Relaxed structures: Rb4HClBr2

A uniaxial stress strained Rb4HClBr2 along [001]. Positive strain is tensile. Indices refer to the conventional cell of the ordered crystal (P2/m). The atoms and the rest of the lattice relaxed, so that the only stress is the imposed one.

Rb4HClBr2 (P2/m), relaxed in LDA (CP2K):
{"group": "P2/m", "cell": {"a": 7.866, "b": 4.551, "c": 7.867, "beta": 109.4}, "sites": [["Br", "1f", 0, 0.5, 0.5], ["Br", "1g", 0.5, 0, 0.5], ["Cl", "1e", 0.5, 0.5, 0], ["H", "1a", 0, 0, 0], ["Rb", "2m", 0.2469, 0, 0.7702], ["Rb", "2n", 0.2345, 0.5, 0.2259]]}

Rb4HClBr2 (P2/m), -1% uniaxial strain along [001], relaxed in HSE06 (our DFT code):
{"group": "P2/m", "cell": {"a": 8.153, "b": 4.749, "c": 8.226, "beta": 109.28}, "sites": [["Br", "1e", 0.5, 0.5, 0], ["Br", "1g", 0.5, 0, 0.5], ["Cl", "1f", 0, 0.5, 0.5], ["H", "1a", 0, 0, 0], ["Rb", "2m", 0.2314, 0, 0.7528], ["Rb", "2n", 0.2288, 0.5, 0.2365]]}

Rb4HClBr2 (P2/m), -1% uniaxial strain along [001], relaxed in PBEsol (our DFT code):
{"group": "P2/m", "cell": {"a": 8.013, "b": 4.663, "c": 8.081, "beta": 109.29}, "sites": [["Br", "1e", 0.5, 0.5, 0], ["Br", "1g", 0.5, 0, 0.5], ["Cl", "1f", 0, 0.5, 0.5], ["H", "1a", 0, 0, 0], ["Rb", "2m", 0.231, 0, 0.7527], ["Rb", "2n", 0.2282, 0.5, 0.236]]}

Rb4HClBr2 (P2/m), -1% uniaxial strain along [001], relaxed in r2SCAN (our DFT code):
{"group": "P2/m", "cell": {"a": 8.101, "b": 4.721, "c": 8.187, "beta": 109.34}, "sites": [["Br", "1e", 0.5, 0.5, 0], ["Br", "1g", 0.5, 0, 0.5], ["Cl", "1f", 0, 0.5, 0.5], ["H", "1a", 0, 0, 0], ["Rb", "2m", 0.231, 0, 0.7525], ["Rb", "2n", 0.2279, 0.5, 0.2359]]}

Rb4HClBr2 (P2/m), -1% uniaxial strain along [001], relaxed in r2SCAN+D4 (our DFT code):
{"group": "P2/m", "cell": {"a": 8.079, "b": 4.699, "c": 8.153, "beta": 109.32}, "sites": [["Br", "1e", 0.5, 0.5, 0], ["Br", "1g", 0.5, 0, 0.5], ["Cl", "1f", 0, 0.5, 0.5], ["H", "1a", 0, 0, 0], ["Rb", "2m", 0.2307, 0, 0.7526], ["Rb", "2n", 0.2273, 0.5, 0.2353]]}

Rb4HClBr2 (P2/m), -2% uniaxial strain along [001], relaxed in HSE06 (our DFT code):
{"group": "P2/m", "cell": {"a": 8.071, "b": 4.762, "c": 8.254, "beta": 109.29}, "sites": [["Br", "1e", 0.5, 0.5, 0], ["Br", "1g", 0.5, 0, 0.5], ["Cl", "1f", 0, 0.5, 0.5], ["H", "1a", 0, 0, 0], ["Rb", "2m", 0.2308, 0, 0.753], ["Rb", "2n", 0.2288, 0.5, 0.2366]]}

Rb4HClBr2 (P2/m), -2% uniaxial strain along [001], relaxed in PBEsol (our DFT code):
{"group": "P2/m", "cell": {"a": 7.932, "b": 4.676, "c": 8.113, "beta": 109.33}, "sites": [["Br", "1e", 0.5, 0.5, 0], ["Br", "1g", 0.5, 0, 0.5], ["Cl", "1f", 0, 0.5, 0.5], ["H", "1a", 0, 0, 0], ["Rb", "2m", 0.2304, 0, 0.7529], ["Rb", "2n", 0.2281, 0.5, 0.2361]]}

Rb4HClBr2 (P2/m), -2% uniaxial strain along [001], relaxed in r2SCAN (our DFT code):
{"group": "P2/m", "cell": {"a": 8.019, "b": 4.735, "c": 8.22, "beta": 109.39}, "sites": [["Br", "1e", 0.5, 0.5, 0], ["Br", "1g", 0.5, 0, 0.5], ["Cl", "1f", 0, 0.5, 0.5], ["H", "1a", 0, 0, 0], ["Rb", "2m", 0.2303, 0, 0.7526], ["Rb", "2n", 0.2277, 0.5, 0.2359]]}

Rb4HClBr2 (P2/m), -2% uniaxial strain along [001], relaxed in r2SCAN+D4 (our DFT code):
{"group": "P2/m", "cell": {"a": 7.998, "b": 4.713, "c": 8.186, "beta": 109.38}, "sites": [["Br", "1e", 0.5, 0.5, 0], ["Br", "1g", 0.5, 0, 0.5], ["Cl", "1f", 0, 0.5, 0.5], ["H", "1a", 0, 0, 0], ["Rb", "2m", 0.23, 0, 0.7527], ["Rb", "2n", 0.2271, 0.5, 0.2353]]}

Rb4HClBr2 (P2/m), -3% uniaxial strain along [001], relaxed in HSE06 (our DFT code):
{"group": "P2/m", "cell": {"a": 7.989, "b": 4.777, "c": 8.284, "beta": 109.33}, "sites": [["Br", "1e", 0.5, 0.5, 0], ["Br", "1g", 0.5, 0, 0.5], ["Cl", "1f", 0, 0.5, 0.5], ["H", "1a", 0, 0, 0], ["Rb", "2m", 0.2301, 0, 0.7531], ["Rb", "2n", 0.2287, 0.5, 0.2367]]}

Rb4HClBr2 (P2/m), -3% uniaxial strain along [001], relaxed in PBEsol (our DFT code):
{"group": "P2/m", "cell": {"a": 7.851, "b": 4.691, "c": 8.146, "beta": 109.4}, "sites": [["Br", "1e", 0.5, 0.5, 0], ["Br", "1g", 0.5, 0, 0.5], ["Cl", "1f", 0, 0.5, 0.5], ["H", "1a", 0, 0, 0], ["Rb", "2m", 0.2297, 0, 0.753], ["Rb", "2n", 0.2279, 0.5, 0.2362]]}

Rb4HClBr2 (P2/m), -3% uniaxial strain along [001], relaxed in r2SCAN (our DFT code):
{"group": "P2/m", "cell": {"a": 7.938, "b": 4.749, "c": 8.254, "beta": 109.48}, "sites": [["Br", "1e", 0.5, 0.5, 0], ["Br", "1g", 0.5, 0, 0.5], ["Cl", "1f", 0, 0.5, 0.5], ["H", "1a", 0, 0, 0], ["Rb", "2m", 0.2296, 0, 0.7527], ["Rb", "2n", 0.2275, 0.5, 0.236]]}

Rb4HClBr2 (P2/m), -3% uniaxial strain along [001], relaxed in SOGGA (VASP):
{"group": "P2/m", "cell": {"a": 7.849, "b": 4.69, "c": 8.145, "beta": 109.42}, "sites": [["Br", "1e", 0.5, 0.5, 0], ["Br", "1g", 0.5, 0, 0.5], ["Cl", "1f", 0, 0.5, 0.5], ["H", "1a", 0, 0, 0], ["Rb", "2m", 0.2298, 0, 0.7529], ["Rb", "2n", 0.2279, 0.5, 0.2362]]}

Rb4HClBr2 (P2/m), -3% uniaxial strain along [001], relaxed in r2SCAN+D4 (our DFT code):
{"group": "P2/m", "cell": {"a": 7.916, "b": 4.727, "c": 8.22, "beta": 109.48}, "sites": [["Br", "1e", 0.5, 0.5, 0], ["Br", "1g", 0.5, 0, 0.5], ["Cl", "1f", 0, 0.5, 0.5], ["H", "1a", 0, 0, 0], ["Rb", "2m", 0.2293, 0, 0.7528], ["Rb", "2n", 0.2268, 0.5, 0.2353]]}

Rb4HClBr2 (P2/m), -3% uniaxial strain along [001], relaxed in LDA (CP2K):
{"group": "P2/m", "cell": {"a": 7.632, "b": 4.595, "c": 7.979, "beta": 109.7}, "sites": [["Br", "1e", 0.5, 0.5, 0], ["Br", "1g", 0.5, 0, 0.5], ["Cl", "1f", 0, 0.5, 0.5], ["H", "1a", 0, 0, 0], ["Rb", "2m", 0.2277, 0, 0.7533], ["Rb", "2n", 0.2254, 0.5, 0.2349]]}

Rb4HClBr2 (P2/m), -3% uniaxial strain along [001], other dimensions held, relaxed in HSE06 (our DFT code):
{"group": "P2/m", "cell": {"a": 7.989, "b": 4.737, "c": 8.172, "beta": 108.77}, "sites": [["Br", "1e", 0.5, 0.5, 0], ["Br", "1g", 0.5, 0, 0.5], ["Cl", "1f", 0, 0.5, 0.5], ["H", "1a", 0, 0, 0], ["Rb", "2m", 0.2295, 0, 0.7542], ["Rb", "2n", 0.2283, 0.5, 0.2364]]}

Rb4HClBr2 (P2/m), -3% uniaxial strain along [001], other dimensions held, relaxed in PBEsol (our DFT code):
{"group": "P2/m", "cell": {"a": 7.851, "b": 4.651, "c": 8.025, "beta": 108.75}, "sites": [["Br", "1e", 0.5, 0.5, 0], ["Br", "1g", 0.5, 0, 0.5], ["Cl", "1f", 0, 0.5, 0.5], ["H", "1a", 0, 0, 0], ["Rb", "2m", 0.2289, 0, 0.7542], ["Rb", "2n", 0.2275, 0.5, 0.2359]]}

Rb4HClBr2 (P2/m), -3% uniaxial strain along [001], other dimensions held, relaxed in r2SCAN (our DFT code):
{"group": "P2/m", "cell": {"a": 7.937, "b": 4.709, "c": 8.129, "beta": 108.79}, "sites": [["Br", "1e", 0.5, 0.5, 0], ["Br", "1g", 0.5, 0, 0.5], ["Cl", "1f", 0, 0.5, 0.5], ["H", "1a", 0, 0, 0], ["Rb", "2m", 0.2288, 0, 0.754], ["Rb", "2n", 0.2272, 0.5, 0.2357]]}

Rb4HClBr2 (P2/m), -3% uniaxial strain along [001], other dimensions held, relaxed in r2SCAN+D4 (our DFT code):
{"group": "P2/m", "cell": {"a": 7.916, "b": 4.687, "c": 8.094, "beta": 108.75}, "sites": [["Br", "1e", 0.5, 0.5, 0], ["Br", "1g", 0.5, 0, 0.5], ["Cl", "1f", 0, 0.5, 0.5], ["H", "1a", 0, 0, 0], ["Rb", "2m", 0.2285, 0, 0.7542], ["Rb", "2n", 0.2264, 0.5, 0.235]]}
